Monoclinic La2TaNbO8 from first principles

La2TaNbO8 was built from LaTaO4 (Cmc21) by replacing 50% of the Ta by Nb in an ordered pattern.

Method
VASP relaxed the cell in HSE06, with PBE PAW potentials (O, Nb_sv, La, Ta_pv), a 520 eV cutoff, Gaussian smearing of 0.02 eV, 25% exact exchange screened at 0.2 1/Å, and energies, forces and stresses corrected to twice the k-points along each axis by r2SCAN's change. A copy was also relaxed with r2SCAN (VASP).

Computing times, on virtual CPUs of a shared Intel Xeon server
Method | k-points | One run
HSE06 (VASP) | 4×3×4 | 29 min on 16 CPUs
r2SCAN (VASP) | 7×5×7 | 3.8 min on 8 CPUs
TASK (VASP) | 7×5×7 | 9.8 min on 2 CPUs
DD-r2SCANH (VASP) | 4×3×4 | 16 min on 16 CPUs
One run is the wall time to compute the 12-atom cell from scratch, at fixed geometry with those k-points, plus any analysis of its bands, orbitals and charges, which differs between methods. One run of DD-r2SCANH (VASP) leaves out the run for its permittivity. Semilocal runs correct the energies, forces and stresses of HSE06 (VASP) for a coarse k-mesh, and a single run's time leaves them out.

The HSE06 k-mesh is coarse, which can put its gap about 0.05 eV off.

Structure
data_La2TaNbO8
_symmetry_space_group_name_H-M 'Cm'
_symmetry_Int_Tables_number 8
_cell_length_a 14.736
_cell_length_b 3.932
_cell_length_c 5.646
_cell_angle_alpha 90
_cell_angle_beta 90.2
_cell_angle_gamma 90
loop_
_atom_site_label
_atom_site_fract_x
_atom_site_fract_y
_atom_site_fract_z
O1 0.913 0 0.073
O2 0.0876 0 0.5747
O3 0.6989 0 0.7448
O4 0.3012 0 0.2401
O5 0.6626 0 0.2738
O6 0.3379 0 0.7665
O7 0.5308 0 0.8813
O8 0.4708 0 0.3788
La1 0.8257 0 0.4856
La2 0.1716 0 0.9838
Nb1 0.5846 0 0.535
Ta1 0.4152 0 0.0347

Properties
Method | Band gap (eV) | Formation energy (eV/atom) | Volume per atom (Å³)
HSE06 | 4.59 | −3.354 | 13.63
r2SCAN | 3.48 | −3.509 | 13.68

In HSE06 the gap is indirect; the valence edge is mainly O p. PBEsol in the program GPAW has no result, as it didn't converge within the allowed steps. mBJ in the program VASP has no result, as it failed a test of convergence.

Stability
At 0 K, the machine-learned potential MACE-MPA-0+D3(BJ) finds it unstable, with imaginary vibration in a supercell of 48 atoms (down to 39i cm⁻¹).